Relaxed structures: CrN

In CrN, one Cr atom in 16 was replaced by Mg, Ga or Pd. All runs used one cell of 32 atoms, in which the atoms and the lattice relaxed.

Mg substituting for Cr in CrN (Fm-3m), 1 in 16, spin-polarized, not the ground state, relaxed in PBEsol (our DFT code) (doubtful: the k-mesh, or the interpolation on it, may be too coarse):
{"group": "Im-3m", "cell": {"a": 8.125}, "sites": [["Cr", "6b", 0, 0, 0.5], ["Cr", "24h", 0, 0.2513, 0.2513], ["Mg", "2a", 0, 0, 0], ["N", "8c", 0.25, 0.25, 0.25], ["N", "12d", 0, 0.25, 0.5], ["N", "12e", 0, 0, 0.2562]]}

Mg substituting for Cr in CrN (Fm-3m), 1 in 16, spin-polarized, not the ground state, relaxed in r2SCAN (VASP) (doubtful):
{"group": "Im-3m", "cell": {"a": 8.382}, "sites": [["Cr", "6b", 0, 0, 0.5], ["Cr", "24h", 0, 0.249, 0.249], ["Mg", "2a", 0, 0, 0], ["N", "8c", 0.25, 0.25, 0.25], ["N", "12d", 0, 0.25, 0.5], ["N", "12e", 0, 0, 0.2571]]}

Mg substituting for Cr in CrN (Fm-3m), 1 in 16, spin-polarized, not the ground state, relaxed in HISS (our DFT code) (doubtful):
{"group": "Im-3m", "cell": {"a": 8.34}, "sites": [["Cr", "6b", 0, 0, 0.5], ["Cr", "24h", 0, 0.2491, 0.2491], ["Mg", "2a", 0, 0, 0], ["N", "8c", 0.25, 0.25, 0.25], ["N", "12d", 0, 0.25, 0.5], ["N", "12e", 0, 0, 0.2572]]}

Mg substituting for Cr in CrN (Fm-3m), 1 in 16, spin-polarized, not the ground state, relaxed in HSE06 (our DFT code) (doubtful):
{"group": "Im-3m", "cell": {"a": 8.356}, "sites": [["Cr", "6b", 0, 0, 0.5], ["Cr", "24h", 0, 0.249, 0.249], ["Mg", "2a", 0, 0, 0], ["N", "8c", 0.25, 0.25, 0.25], ["N", "12d", 0, 0.25, 0.5], ["N", "12e", 0, 0, 0.2576]]}

Ga substituting for Cr in CrN (Fm-3m), 1 in 16, spin-polarized, not the ground state, relaxed in PBEsol (our DFT code) (doubtful: the k-mesh, or the interpolation on it, may be too coarse):
{"group": "Im-3m", "cell": {"a": 8.145}, "sites": [["Cr", "6b", 0, 0, 0.5], ["Cr", "24h", 0, 0.2556, 0.2556], ["Ga", "2a", 0, 0, 0], ["N", "8c", 0.25, 0.25, 0.25], ["N", "12d", 0, 0.25, 0.5], ["N", "12e", 0, 0, 0.2513]]}

Ga substituting for Cr in CrN (Fm-3m), 1 in 16, spin-polarized, not the ground state, relaxed in r2SCAN (VASP) (doubtful):
{"group": "Im-3m", "cell": {"a": 8.392}, "sites": [["Cr", "6b", 0, 0, 0.5], ["Cr", "24h", 0, 0.2502, 0.2502], ["Ga", "2a", 0, 0, 0], ["N", "8c", 0.25, 0.25, 0.25], ["N", "12d", 0, 0.25, 0.5], ["N", "12e", 0, 0, 0.2511]]}

Ga substituting for Cr in CrN (Fm-3m), 1 in 16, spin-polarized, not the ground state, relaxed in HISS (our DFT code) (doubtful):
{"group": "Im-3m", "cell": {"a": 8.339}, "sites": [["Cr", "6b", 0, 0, 0.5], ["Cr", "24h", 0, 0.2499, 0.2499], ["Ga", "2a", 0, 0, 0], ["N", "8c", 0.25, 0.25, 0.25], ["N", "12d", 0, 0.25, 0.5], ["N", "12e", 0, 0, 0.2509]]}

Ga substituting for Cr in CrN (Fm-3m), 1 in 16, spin-polarized, not the ground state, relaxed in HSE06 (our DFT code) (doubtful):
{"group": "Im-3m", "cell": {"a": 8.361}, "sites": [["Cr", "6b", 0, 0, 0.5], ["Cr", "24h", 0, 0.25, 0.25], ["Ga", "2a", 0, 0, 0], ["N", "8c", 0.25, 0.25, 0.25], ["N", "12d", 0, 0.25, 0.5], ["N", "12e", 0, 0, 0.2514]]}

Pd substituting for Cr in CrN (Fm-3m), 1 in 16, spin-polarized, not the ground state, relaxed in PBEsol (our DFT code) (doubtful: the k-mesh, or the interpolation on it, may be too coarse):
{"group": "Im-3m", "cell": {"a": 8.174}, "sites": [["Cr", "6b", 0, 0, 0.5], ["Cr", "24h", 0, 0.2519, 0.2519], ["N", "8c", 0.25, 0.25, 0.25], ["N", "12d", 0, 0.25, 0.5], ["N", "12e", 0, 0, 0.2619], ["Pd", "2a", 0, 0, 0]]}

Pd substituting for Cr in CrN (Fm-3m), 1 in 16, spin-polarized, not the ground state, relaxed in r2SCAN (VASP) (doubtful):
{"group": "Im-3m", "cell": {"a": 8.415}, "sites": [["Cr", "6b", 0, 0, 0.5], ["Cr", "24h", 0, 0.2498, 0.2498], ["N", "8c", 0.25, 0.25, 0.25], ["N", "12d", 0, 0.25, 0.5], ["N", "12e", 0, 0, 0.2573], ["Pd", "2a", 0, 0, 0]]}

Pd substituting for Cr in CrN (Fm-3m), 1 in 16, spin-polarized, not the ground state, relaxed in HISS (our DFT code) (doubtful):
{"group": "Im-3m", "cell": {"a": 8.36}, "sites": [["Cr", "6b", 0, 0, 0.5], ["Cr", "24h", 0, 0.25, 0.25], ["N", "8c", 0.25, 0.25, 0.25], ["N", "12d", 0, 0.25, 0.5], ["N", "12e", 0, 0, 0.2555], ["Pd", "2a", 0, 0, 0]]}

Pd substituting for Cr in CrN (Fm-3m), 1 in 16, spin-polarized, not the ground state, relaxed in HSE06 (our DFT code) (doubtful):
{"group": "Im-3m", "cell": {"a": 8.378}, "sites": [["Cr", "6b", 0, 0, 0.5], ["Cr", "24h", 0, 0.2499, 0.2499], ["N", "8c", 0.25, 0.25, 0.25], ["N", "12d", 0, 0.25, 0.5], ["N", "12e", 0, 0, 0.2559], ["Pd", "2a", 0, 0, 0]]}
